Relaxed structures: MgZn2O3

Films of MgZn2O3 with (110) faces were cut to different thicknesses. Each has the bulk's composition, and bare surfaces. Indices refer to the conventional cell of the ordered crystal (C2221). On the cubic axes of the simpler crystal in which Mg and Zn aren't told apart, (110) is of the type {310}. The in-plane lattice was held at the bulk's, and all atoms relaxed.

MgZn2O3 (C2221), relaxed in HSE06:
{"group": "C222_1", "cell": {"a": 4.55, "b": 13.716, "c": 4.572}, "sites": [["Mg", "4b", 0, 0.0837, 0.75], ["O", "4a", 0.2457, 0, 0], ["O", "8c", 0.2489, 0.1661, 0.5011], ["Zn", "4b", 0, 0.25, 0.25], ["Zn", "4b", 0, 0.4171, 0.75]]}

MgZn2O3 (C2221), relaxed in PBEsol:
{"group": "C222_1", "cell": {"a": 4.532, "b": 13.691, "c": 4.565}, "sites": [["Mg", "4b", 0, 0.0843, 0.75], ["O", "4a", 0.247, 0, 0], ["O", "8c", 0.2497, 0.3334, 0.9994], ["Zn", "4b", 0, 0.2501, 0.25], ["Zn", "4b", 0, 0.4172, 0.75]]}

The (110) surface of MgZn2O3 (C2221), 8.6 Å film, relaxed in HSE06:
24
Lattice="4.5724 0 0 0 7.2254 0 0 0 20.8917" pbc="T T F"
O 3.932 2.945 6.586
Zn 3.459 0.981 6.852
O 2.644 6.5 7.114
Zn 0.912 2.753 7.644
Mg 3.392 4.682 7.61
O 0.183 1.082 8.304
Mg 1.294 6.779 8.526
O 2.288 3.408 8.75
O 0.079 5.316 9.15
Zn 3.403 1.891 9.544
O 2.342 0.3 10.03
Zn 1.222 4.114 10.286
Zn 3.508 6.056 10.606
O 0.056 2.645 10.862
Zn 1.116 1.054 11.348
O 2.365 4.854 11.742
O 0.002 6.762 12.142
Mg 3.58 3.391 12.365
O 2.469 1.862 12.588
Zn 3.198 0.192 13.247
Mg 1.106 5.488 13.282
O 0.357 3.67 13.778
Zn 1.172 1.963 14.04
O 1.646 -0.001 14.306

The (110) surface of MgZn2O3 (C2221), 8.6 Å film, relaxed in PBEsol:
24
Lattice="4.565 0 0 0 7.2106 0 0 0 20.8917" pbc="T T F"
O 3.937 2.91 6.6
Zn 3.422 0.992 6.9
O 2.651 6.485 7.116
Mg 3.396 4.662 7.608
Zn 0.908 2.731 7.684
O 0.175 1.069 8.348
Mg 1.298 6.751 8.532
O 2.289 3.402 8.764
O 0.078 5.289 9.154
Zn 3.385 1.889 9.559
O 2.342 0.295 10.036
Zn 1.226 4.111 10.3
Zn 3.508 6.038 10.592
O 0.06 2.643 10.856
Zn 1.103 1.049 11.332
O 2.361 4.86 11.737
O 0.006 6.747 12.128
Mg 3.58 3.398 12.36
O 2.458 1.87 12.544
Zn 3.191 0.207 13.207
Mg 1.114 5.487 13.284
O 0.368 3.664 13.776
Zn 1.14 1.947 13.992
O 1.654 0.028 14.292

The (110) surface of MgZn2O3 (C2221), 8.6 Å film, relaxed in r2SCAN:
24
Lattice="4.5622 0 0 0 7.2079 0 0 0 20.8917" pbc="T T F"
O 3.931 2.926 6.599
Zn 3.429 0.996 6.883
O 2.645 6.489 7.122
Mg 3.39 4.668 7.608
Zn 0.912 2.742 7.67
O 0.177 1.078 8.334
Mg 1.291 6.758 8.528
O 2.289 3.403 8.764
O 0.08 5.294 9.148
Zn 3.385 1.887 9.559
O 2.338 0.291 10.032
Zn 1.224 4.112 10.297
Zn 3.505 6.033 10.595
O 0.057 2.647 10.86
Zn 1.104 1.05 11.333
O 2.361 4.852 11.744
O 0.008 6.742 12.128
Mg 3.572 3.387 12.363
O 2.458 1.859 12.557
Zn 3.193 0.195 13.222
Mg 1.109 5.477 13.284
O 0.364 3.656 13.77
Zn 1.148 1.941 14.009
O 1.65 0.011 14.293

The (110) surface of MgZn2O3 (C2221), 12.9 Å film, relaxed in HSE06:
36
Lattice="4.5724 0 0 0 7.2254 0 0 0 25.1939" pbc="T T F"
O 3.915 2.946 6.505
Zn 3.433 0.983 6.821
O 2.605 6.521 7.139
Zn 0.916 2.731 7.505
Mg 3.375 4.702 7.59
O 0.173 1.099 8.258
O 2.272 3.361 8.646
Mg 1.29 6.82 8.591
O 0.037 5.353 9.139
Zn 3.414 1.873 9.504
O 2.323 0.362 10.123
Zn 1.136 4.039 10.121
Zn 3.519 6.123 10.672
O 0.026 2.6 10.888
Zn 1.174 1.116 11.549
O 2.349 4.723 11.504
O 0.023 6.863 12.185
Mg 3.457 3.295 12.296
Mg 1.17 5.447 12.898
O 2.309 1.88 13.008
Zn 3.46 0.402 13.645
O 0.062 4.02 13.69
O 2.312 6.143 14.306
Zn 1.233 2.62 14.522
O 0.037 1.155 15.071
Zn 3.422 4.704 15.073
Zn 1.128 6.87 15.689
O 2.323 3.39 16.055
O 4.559 5.382 16.548
Mg 3.576 1.923 16.603
O 2.46 0.419 16.936
Mg 1.089 4.041 17.604
Zn 3.202 6.011 17.689
O 0.318 2.222 18.055
Zn 1.147 0.534 18.372
O 1.629 5.797 18.689

The (110) surface of MgZn2O3 (C2221), 12.9 Å film, relaxed in PBEsol:
36
Lattice="4.565 0 0 0 7.2106 0 0 0 25.1939" pbc="T T F"
O 3.921 2.924 6.523
Zn 3.394 1.009 6.875
O 2.609 6.519 7.153
Zn 0.915 2.717 7.547
Mg 3.382 4.692 7.594
O 0.167 1.094 8.303
Mg 1.296 6.801 8.613
O 2.277 3.357 8.665
O 0.035 5.336 9.15
Zn 3.4 1.875 9.524
O 2.323 0.365 10.147
Zn 1.13 4.031 10.134
Zn 3.519 6.108 10.67
O 0.033 2.593 10.894
O 2.349 4.717 11.498
Zn 1.169 1.114 11.556
O 0.012 6.856 12.18
Mg 3.448 3.283 12.302
Mg 1.165 5.442 12.892
O 2.294 1.869 13.014
Zn 3.452 0.4 13.638
O 0.067 4.008 13.696
O 2.315 6.132 14.3
Zn 1.237 2.617 14.524
O 0.041 1.15 15.047
Zn 3.413 4.694 15.06
Zn 1.117 6.85 15.67
O 2.317 3.389 16.044
O 4.56 5.368 16.529
Mg 3.579 1.924 16.581
O 2.45 0.42 16.891
Mg 1.099 4.033 17.6
Zn 3.198 6.008 17.647
O 0.326 2.206 18.041
Zn 1.111 0.506 18.319
O 1.639 5.8 18.671

The (110) surface of MgZn2O3 (C2221), 12.9 Å film, relaxed in r2SCAN:
36
Lattice="4.5622 0 0 0 7.2079 0 0 0 25.1939" pbc="T T F"
O 3.915 2.93 6.522
Zn 3.4 1.002 6.858
O 2.604 6.513 7.157
Zn 0.918 2.719 7.531
Mg 3.375 4.689 7.593
O 0.168 1.096 8.291
Mg 1.287 6.799 8.606
O 2.275 3.352 8.663
O 0.036 5.332 9.144
Zn 3.399 1.868 9.523
O 2.317 0.356 10.138
Zn 1.132 4.027 10.132
Zn 3.517 6.102 10.669
O 0.028 2.591 10.896
O 2.347 4.711 11.503
Zn 1.171 1.112 11.555
O 0.017 6.847 12.182
Mg 3.449 3.285 12.302
Mg 1.168 5.436 12.892
O 2.298 1.875 13.012
Zn 3.453 0.402 13.638
O 0.066 4.011 13.691
O 2.309 6.131 14.298
Zn 1.236 2.62 14.525
O 0.036 1.158 15.055
Zn 3.413 4.695 15.062
Zn 1.118 6.853 15.671
O 2.317 3.39 16.05
O 4.556 5.37 16.531
Mg 3.568 1.922 16.588
O 2.449 0.418 16.903
Mg 1.094 4.033 17.6
Zn 3.199 6.003 17.663
O 0.323 2.209 18.037
Zn 1.119 0.512 18.336
O 1.634 5.791 18.672
